Relaxed structures: NbSe2

Biaxial strain was applied to NbSe2 in the (0001) plane. Positive strain is tensile. The atoms and the rest of the lattice relaxed, so that the only stress is the imposed one.

NbSe2 (P63/mmc), relaxed in r2SCAN+D3(BJ) (VASP):
{"group": "P6_3/mmc", "cell": {"a": 3.469, "c": 24.938}, "sites": [["Nb", "2a", 0, 0, 0], ["Nb", "2b", 0, 0, 0.25], ["Se", "4f", "1/3", "2/3", 0.0662], ["Se", "4f", "1/3", "2/3", 0.6837]]}

NbSe2 (P63/mmc), relaxed in rev-vdW-DF2 (Quantum ESPRESSO):
{"group": "P6_3/mmc", "cell": {"a": 3.457, "c": 24.964}, "sites": [["Nb", "2a", 0, 0, 0], ["Nb", "2b", 0, 0, 0.25], ["Se", "4f", "1/3", "2/3", 0.0673], ["Se", "4f", "1/3", "2/3", 0.6829]]}

NbSe2 (P63/mmc), -1% biaxial strain in the (0001) plane, relaxed in r2SCAN+D3(BJ) (VASP):
{"group": "P6_3/mmc", "cell": {"a": 3.435, "c": 25.063}, "sites": [["Nb", "2a", 0, 0, 0], ["Nb", "2b", 0, 0, 0.25], ["Se", "4f", "1/3", "2/3", 0.0665], ["Se", "4f", "1/3", "2/3", 0.6836]]}

NbSe2 (P63/mmc), -1% biaxial strain in the (0001) plane, relaxed in rev-vdW-DF2 (Quantum ESPRESSO):
{"group": "P6_3/mmc", "cell": {"a": 3.422, "c": 25.094}, "sites": [["Nb", "2a", 0, 0, 0], ["Nb", "2b", 0, 0, 0.25], ["Se", "4f", "1/3", "2/3", 0.0675], ["Se", "4f", "1/3", "2/3", 0.6828]]}

NbSe2 (P63/mmc), -2% biaxial strain in the (0001) plane, relaxed in r2SCAN+D3(BJ) (VASP):
{"group": "P6_3/mmc", "cell": {"a": 3.4, "c": 25.18}, "sites": [["Nb", "2a", 0, 0, 0], ["Nb", "2b", 0, 0, 0.25], ["Se", "4f", "1/3", "2/3", 0.0668], ["Se", "4f", "1/3", "2/3", 0.6834]]}

NbSe2 (P63/mmc), -2% biaxial strain in the (0001) plane, relaxed in rev-vdW-DF2 (Quantum ESPRESSO):
{"group": "P6_3/mmc", "cell": {"a": 3.388, "c": 25.222}, "sites": [["Nb", "2a", 0, 0, 0], ["Nb", "2b", 0, 0, 0.25], ["Se", "4f", "1/3", "2/3", 0.0677], ["Se", "4f", "1/3", "2/3", 0.6826]]}

NbSe2 (P63/mmc), -3% biaxial strain in the (0001) plane, relaxed in r2SCAN+D3(BJ) (VASP):
{"group": "P6_3/mmc", "cell": {"a": 3.365, "c": 25.297}, "sites": [["Nb", "2a", 0, 0, 0], ["Nb", "2b", 0, 0, 0.25], ["Se", "4f", "1/3", "2/3", 0.067], ["Se", "4f", "1/3", "2/3", 0.6832]]}

NbSe2 (P63/mmc), -3% biaxial strain in the (0001) plane, relaxed in rev-vdW-DF2 (Quantum ESPRESSO):
{"group": "P6_3/mmc", "cell": {"a": 3.353, "c": 25.369}, "sites": [["Nb", "2a", 0, 0, 0], ["Nb", "2b", 0, 0, 0.25], ["Se", "4f", "1/3", "2/3", 0.0679], ["Se", "4f", "1/3", "2/3", 0.6825]]}

NbSe2 (P63/mmc), -3% biaxial strain in the (0001) plane, other dimensions held, relaxed in r2SCAN+D3(BJ) (VASP):
{"group": "P6_3/mmc", "cell": {"a": 3.365, "c": 24.937}, "sites": [["Nb", "2a", 0, 0, 0], ["Nb", "2b", 0, 0, 0.25], ["Se", "4f", "1/3", "2/3", 0.0679], ["Se", "4f", "1/3", "2/3", 0.6824]]}

NbSe2 (P63/mmc), -3% biaxial strain in the (0001) plane, other dimensions held, relaxed in rev-vdW-DF2 (Quantum ESPRESSO):
{"group": "P6_3/mmc", "cell": {"a": 3.353, "c": 24.963}, "sites": [["Nb", "2a", 0, 0, 0], ["Nb", "2b", 0, 0, 0.25], ["Se", "4f", "1/3", "2/3", 0.0689], ["Se", "4f", "1/3", "2/3", 0.6816]]}
